Relaxed structures: Nb2MnPt9

In Nb2MnPt9, every Pt atom was replaced by Cu or Au. Each began in the structure of Nb2MnPt9, and the atoms and the lattice relaxed within its symmetry.

Nb2MnCu9 (P4/mmm), held on the lattice of Nb2MnPt9, spin-polarized, relaxed in PBEsol:
{"group": "P4/mmm", "cell": {"a": 3.938, "c": 11.752}, "sites": [["Cu", "1c", 0.5, 0.5, 0], ["Cu", "2e", 0, 0.5, 0.5], ["Cu", "2h", 0.5, 0.5, 0.3174], ["Cu", "4i", 0, 0.5, 0.1651], ["Mn", "1a", 0, 0, 0], ["Nb", "2g", 0, 0, 0.3305]]}
